Relaxed structures: Ga5P2As2Sb

In Ga5P2As2Sb, every Ga atom was replaced by Al or In. Each began in the structure of Ga5P2As2Sb, and the atoms and the lattice relaxed within its symmetry.

Ga5P2As2Sb (C2), relaxed in PBEsol+D3(BJ) (GPAW):
{"group": "C2", "cell": {"a": 12.575, "b": 5.638, "c": 8.895, "beta": 134.86}, "sites": [["As", "4c", 0.0983, 0.6507, 0.2929], ["Ga", "2a", 0, 0.3855, 0], ["Ga", "4c", 0.1112, 0.8844, 0.8211], ["Ga", "4c", 0.2102, 0.4234, 0.6099], ["P", "4c", 0.1959, 0.149, 0.0939], ["Sb", "2b", 0, 0.1495, 0.5]]}

Al5P2As2Sb (C2), relaxed in PBEsol (VASP):
{"group": "C2", "cell": {"a": 12.691, "b": 5.691, "c": 8.979, "beta": 134.86}, "sites": [["Al", "2a", 0, 0.3855, 0], ["Al", "4c", 0.1122, 0.8829, 0.8237], ["Al", "4c", 0.2119, 0.4249, 0.6111], ["As", "4c", 0.0979, 0.6502, 0.2923], ["P", "4c", 0.1954, 0.1495, 0.0937], ["Sb", "2b", 0, 0.1494, 0.5]]}

In5P2As2Sb (C2), relaxed in PBEsol (VASP):
{"group": "C2", "cell": {"a": 13.576, "b": 6.097, "c": 9.605, "beta": 134.8}, "sites": [["As", "4c", 0.0983, 0.6506, 0.2931], ["In", "2a", 0, 0.3861, 0], ["In", "4c", 0.1109, 0.8848, 0.8204], ["In", "4c", 0.2098, 0.4228, 0.6094], ["P", "4c", 0.1959, 0.1491, 0.0941], ["Sb", "2b", 0, 0.1493, 0.5]]}

In5P2As2Sb (C2), relaxed in PBEsol+D3(BJ) (GPAW):
{"group": "C2", "cell": {"a": 13.421, "b": 6.02, "c": 9.495, "beta": 134.85}, "sites": [["As", "4c", 0.0984, 0.6507, 0.2928], ["In", "2a", 0, 0.3859, 0], ["In", "4c", 0.1108, 0.8846, 0.8201], ["In", "4c", 0.2095, 0.423, 0.609], ["P", "4c", 0.1959, 0.1491, 0.0939], ["Sb", "2b", 0, 0.1492, 0.5]]}

Al5P2As2Sb (C2), held on the lattice of Ga5P2As2Sb, relaxed in r2SCAN (VASP):
{"group": "C2", "cell": {"a": 12.649, "b": 5.671, "c": 8.948, "beta": 134.85}, "sites": [["Al", "2a", 0, 0.3864, 0], ["Al", "4c", 0.112, 0.8831, 0.8235], ["Al", "4c", 0.2119, 0.4243, 0.6108], ["As", "4c", 0.0978, 0.6502, 0.2925], ["P", "4c", 0.1955, 0.1495, 0.0941], ["Sb", "2b", 0, 0.1495, 0.5]]}

Al5P2As2Sb (C2), held on the lattice of Ga5P2As2Sb, relaxed in PBEsol (VASP):
{"group": "C2", "cell": {"a": 12.616, "b": 5.658, "c": 8.925, "beta": 134.83}, "sites": [["Al", "2a", 0, 0.3854, 0], ["Al", "4c", 0.1122, 0.8826, 0.8238], ["Al", "4c", 0.2119, 0.4253, 0.6111], ["As", "4c", 0.098, 0.6501, 0.2922], ["P", "4c", 0.1953, 0.1496, 0.0935], ["Sb", "2b", 0, 0.1493, 0.5]]}
